Tm2Ni5B4 (Fmmm)

The starting structure is that of La2Rh5B4 (Fmmm), with La replaced by Tm, and Rh replaced by Ni.

VASP relaxed the atoms and the lattice in PBE, with PBE PAW potentials (B, Ni_pv, Tm_3), a 520 eV cutoff, Gaussian smearing of 0.1 eV and 7×7×7 k-points along the computed cell's own vectors. The spins are collinear and spin–orbit coupling is left out, so no moment has an orbital part. An atom's moment is the part within a sphere round it, so the atoms' moments needn't add up to the cell's.

Computing times, on virtual CPUs of a shared Intel Xeon server
Method | k-points | Work | Runs | Total CPU time
PBE (VASP) | 7×7×7 | 1 cell of 11 atoms, relaxed | 8 | 6.9 h
A total includes any relaxation, mostly from another method's geometry, and further runs for band edges, spin states, other properties or references, whose cells and meshes can differ.

A machine-learned potential finds that the relaxed structure, once disturbed, distorts and gains about 38 meV per atom or more. The 4f electrons of Tm are frozen in the core, as in Tm³⁺, so no computed moment includes theirs. By Hund's rules the free ion has 7 μB, from spin and orbit together, and a crystal's field can lower that. The PBE formation energy is against the pure elements, each relaxed by the same method, and has no fitted corrections. In a test on known compounds, such values lay typically 0.05 eV per atom from measured enthalpies, and over 0.18 in one case of ten. It doesn't show whether the crystal is stable against other compounds.

The crystal is orthorhombic, Fmmm (No. 69), with a = 4.929 Å, b = 8.983 Å, c = 11.347 Å. These and the sites are of the conventional cell, and the computed one has 11 atoms.

Element | Site | Position | Spin moment in PBE, without the 4f electrons of Tm (μB)
B | 16m | 0, 0.3475, 0.1313 | 0.00
Ni | 8f | 1/4, 1/4, 1/4 | 0.00
Ni | 8e | 1/4, 1/4, 0 | 0.00
Ni | 4b | 0, 0, 1/2 | 0.00
Tm | 8i | 0, 0, 0.1443 | 0.00

Net spin moment of the 11-atom cell, without the 4f electrons of Tm: PBE gives 0.00 μB
Formation energy: PBE gives −0.446 eV/atom
Volume: PBE gives 11.42 Å³ per atom

In PBE the state given has no atom with a moment of 0.1 μB or more, and no gap or one of under 0.1 eV. Its spins started with sizes of 1.5 μB on Ni. The crystal was first relaxed from a start with parallel spins, and two other patterns of signs were then tried at that geometry. Both ended with much the same moments as the first. An order that wasn't tried may lie lower. The relaxation kept the symmetry of the atoms and their starting spins. Any distortions of under 0.02 Å were then averaged out.